Relaxed structures: RuO2

In RuO2, one Ru atom in 8 was replaced by P, Y or Rh. All runs used one cell of 24 atoms, in which the atoms and the lattice relaxed.

P substituting for Ru in RuO2 (Pa-3), 1 in 8, relaxed in r2SCAN:
{"group": "R-3", "cell": {"a": 6.719, "c": 16.875}, "sites": [["O", "6c", 0, 0, 0.1796], ["O", "6c", 0, 0, 0.3234], ["O", "18f", 0.0279, 0.7922, 0.9452], ["O", "18f", 0.041, 0.7724, 0.4414], ["P", "3a", 0, 0, 0], ["Ru", "3b", 0, 0, 0.5], ["Ru", "9d", 0, 0.5, 0.5], ["Ru", "9e", 0, 0.5, 0]]}

P substituting for Ru in RuO2 (Pa-3), 1 in 8, relaxed in PBEsol:
{"group": "R-3", "cell": {"a": 6.696, "c": 16.787}, "sites": [["O", "6c", 0, 0, 0.1793], ["O", "6c", 0, 0, 0.3235], ["O", "18f", 0.0279, 0.2379, 0.9449], ["O", "18f", 0.0402, 0.2687, 0.4414], ["P", "3a", 0, 0, 0], ["Ru", "3b", 0, 0, 0.5], ["Ru", "9d", 0, 0.5, 0.5], ["Ru", "9e", 0, 0.5, 0]]}

P substituting for Ru in RuO2 (Pa-3), 1 in 8, relaxed in r2SCAN+D3(BJ)-ATM:
{"group": "R-3", "cell": {"a": 6.71, "c": 16.846}, "sites": [["O", "6c", 0, 0, 0.1797], ["O", "6c", 0, 0, 0.3234], ["O", "18f", 0.0277, 0.792, 0.9452], ["O", "18f", 0.0408, 0.7722, 0.4414], ["P", "3a", 0, 0, 0], ["Ru", "3b", 0, 0, 0.5], ["Ru", "9d", 0, 0.5, 0.5], ["Ru", "9e", 0, 0.5, 0]]}

P substituting for Ru in RuO2 (Pa-3), 1 in 8, relaxed in HSE06:
{"group": "R-3", "cell": {"a": 6.68, "c": 16.718}, "sites": [["O", "6c", 0, 0, 0.1802], ["O", "6c", 0, 0, 0.3228], ["O", "18f", 0.0271, 0.7918, 0.9451], ["O", "18f", 0.0389, 0.7711, 0.4411], ["P", "3a", 0, 0, 0], ["Ru", "3b", 0, 0, 0.5], ["Ru", "9d", 0, 0.5, 0.5], ["Ru", "9e", 0, 0.5, 0]]}

Y substituting for Ru in RuO2 (Pa-3), 1 in 8, relaxed in r2SCAN:
{"group": "R-3", "cell": {"a": 7.029, "c": 16.691}, "sites": [["O", "6c", 0, 0, 0.1673], ["O", "6c", 0, 0, 0.3271], ["O", "18f", 0.0239, 0.7598, 0.4413], ["O", "18f", 0.0359, 0.6257, 0.6046], ["Ru", "3b", 0, 0, 0.5], ["Ru", "9d", 0, 0.5, 0.5], ["Ru", "9e", 0, 0.5, 0], ["Y", "3a", 0, 0, 0]]}

Y substituting for Ru in RuO2 (Pa-3), 1 in 8, relaxed in PBEsol:
{"group": "R-3", "cell": {"a": 6.988, "c": 16.659}, "sites": [["O", "6c", 0, 0, 0.1678], ["O", "6c", 0, 0, 0.327], ["O", "18f", 0.0239, 0.7603, 0.4413], ["O", "18f", 0.0364, 0.6259, 0.6044], ["Ru", "3b", 0, 0, 0.5], ["Ru", "9d", 0, 0.5, 0.5], ["Ru", "9e", 0, 0.5, 0], ["Y", "3a", 0, 0, 0]]}

Y substituting for Ru in RuO2 (Pa-3), 1 in 8, relaxed in r2SCAN+D3(BJ)-ATM:
{"group": "R-3", "cell": {"a": 7.017, "c": 16.671}, "sites": [["O", "6c", 0, 0, 0.1675], ["O", "6c", 0, 0, 0.3269], ["O", "18f", 0.0238, 0.7598, 0.4412], ["O", "18f", 0.0362, 0.626, 0.6045], ["Ru", "3b", 0, 0, 0.5], ["Ru", "9d", 0, 0.5, 0.5], ["Ru", "9e", 0, 0.5, 0], ["Y", "3a", 0, 0, 0]]}

Y substituting for Ru in RuO2 (Pa-3), 1 in 8, relaxed in HSE06:
{"group": "R-3", "cell": {"a": 6.984, "c": 16.577}, "sites": [["O", "6c", 0, 0, 0.1683], ["O", "6c", 0, 0, 0.3264], ["O", "18f", 0.0233, 0.76, 0.4407], ["O", "18f", 0.0361, 0.6267, 0.6041], ["Ru", "3b", 0, 0, 0.5], ["Ru", "9d", 0, 0.5, 0.5], ["Ru", "9e", 0, 0.5, 0], ["Y", "3a", 0, 0, 0]]}

Rh substituting for Ru in RuO2 (Pa-3), 1 in 8, relaxed in r2SCAN:
{"group": "R-3", "cell": {"a": 6.851, "c": 16.714}, "sites": [["O", "6c", 0, 0, 0.1755], ["O", "6c", 0, 0, 0.325], ["O", "18f", 0.0303, 0.765, 0.4416], ["O", "18f", 0.0333, 0.7626, 0.9411], ["Rh", "3a", 0, 0, 0], ["Ru", "3b", 0, 0, 0.5], ["Ru", "9d", 0, 0.5, 0.5], ["Ru", "9e", 0, 0.5, 0]]}

Rh substituting for Ru in RuO2 (Pa-3), 1 in 8, relaxed in PBEsol:
{"group": "R-3", "cell": {"a": 6.82, "c": 16.647}, "sites": [["O", "6c", 0, 0, 0.1757], ["O", "6c", 0, 0, 0.3249], ["O", "18f", 0.0301, 0.765, 0.4416], ["O", "18f", 0.0331, 0.7628, 0.9411], ["Rh", "3a", 0, 0, 0], ["Ru", "3b", 0, 0, 0.5], ["Ru", "9d", 0, 0.5, 0.5], ["Ru", "9e", 0, 0.5, 0]]}

Rh substituting for Ru in RuO2 (Pa-3), 1 in 8, relaxed in r2SCAN+D3(BJ)-ATM:
{"group": "R-3", "cell": {"a": 6.841, "c": 16.692}, "sites": [["O", "6c", 0, 0, 0.1756], ["O", "6c", 0, 0, 0.3249], ["O", "18f", 0.0302, 0.7649, 0.4416], ["O", "18f", 0.0332, 0.7625, 0.9411], ["Rh", "3a", 0, 0, 0], ["Ru", "3b", 0, 0, 0.5], ["Ru", "9d", 0, 0.5, 0.5], ["Ru", "9e", 0, 0.5, 0]]}

Rh substituting for Ru in RuO2 (Pa-3), 1 in 8, relaxed in HSE06:
{"group": "R-3", "cell": {"a": 6.805, "c": 16.581}, "sites": [["O", "6c", 0, 0, 0.1759], ["O", "6c", 0, 0, 0.3245], ["O", "18f", 0.029, 0.7645, 0.4415], ["O", "18f", 0.0322, 0.7614, 0.9409], ["Rh", "3a", 0, 0, 0], ["Ru", "3b", 0, 0, 0.5], ["Ru", "9d", 0, 0.5, 0.5], ["Ru", "9e", 0, 0.5, 0]]}
